Trigonal CrSb3SeS7 from first principles

This crystal was modelled from CrSb3S8 (R-3m) by replacing 12.5% of the S by Se in an ordered pattern.

We optimised the atoms and lattice with plane-wave r2SCAN+rVV10 in VASP, keeping the symmetry. For comparison we relaxed it with rev-vdW-DF2 (VASP).

Computing times, on virtual CPUs of a shared Intel Xeon server
Method | k-points | One run
r2SCAN+rVV10 (VASP) | 5×5×5 | not given
rev-vdW-DF2 (VASP) | 5×5×5 | not given
mBEEF (VASP) | 5×5×5 | not given
revTPSS (VASP) | 5×5×5 | not given
HSE06 (VASP) | 3×3×3 | not given
PBEsol+DMFT (w2dynamics) | 6×6×6 | 13 min on 8 CPUs
One run is the wall time to compute the 12-atom cell from scratch, at fixed geometry with those k-points, plus any analysis of its bands, orbitals and charges, which differs between methods. DMFT's k-points and times are for primitive cells, which can have fewer atoms, and one run covers its bands and all the iterations of its loop.

r2SCAN+rVV10 tends to overstate a metal's moments. The formation energy's elemental references include the S8 molecule. The density of states is a broadened average over interpolated bands, and can be 20% or more from the value at the Fermi level itself. The spins were started parallel, and another order may lie lower. The k-mesh alone can make changes of about 3% in the density of states, so its trend here is hardly resolved.

data_CrSb3SeS7
_symmetry_space_group_name_H-M 'R3m'
_symmetry_Int_Tables_number 160
_cell_length_a 7.271
_cell_length_b 7.271
_cell_length_c 17.816
_cell_angle_alpha 90
_cell_angle_beta 90
_cell_angle_gamma 120
loop_
_atom_site_label
_atom_site_fract_x
_atom_site_fract_y
_atom_site_fract_z
Se1 0 0 0.7627
S1 0 0 0.2454
S2 0.5109 0.0217 0.2537
S3 0.1564 0.3129 0.0779
Cr1 0 0 0.9992
Sb1 0.1661 0.3323 0.3328

Method | Formation energy (eV/atom) | Spin moment per atom (μB) | Volume per atom (Å³) | Density of states within 0.4 eV of E_F (states/eV per atom)
r2SCAN+rVV10 | −0.431 | 0.17 | 22.66 | 0.28
rev-vdW-DF2 | −0.380 | 0.13 | 22.77 | 0.31

It has no band gap in r2SCAN+rVV10, and the states at the Fermi level are mainly S p and Sb s. Dynamical mean-field theory (PBEsol+DMFT in w2dynamics; U = 4.5 eV and J = 0.7 eV on Cr d; a static U of 3 eV on S p and 2 eV on Sb p and 3 eV on Se p) describes the paramagnet at 600 K. Such results depend on U and J, and some true Mott insulators stay metals. The paramagnet is a bad metal, in which d electrons of Cr scatter too strongly to form quasiparticles, so it has no mass enhancement. It has unscreened d moments of up to 2.5 μB.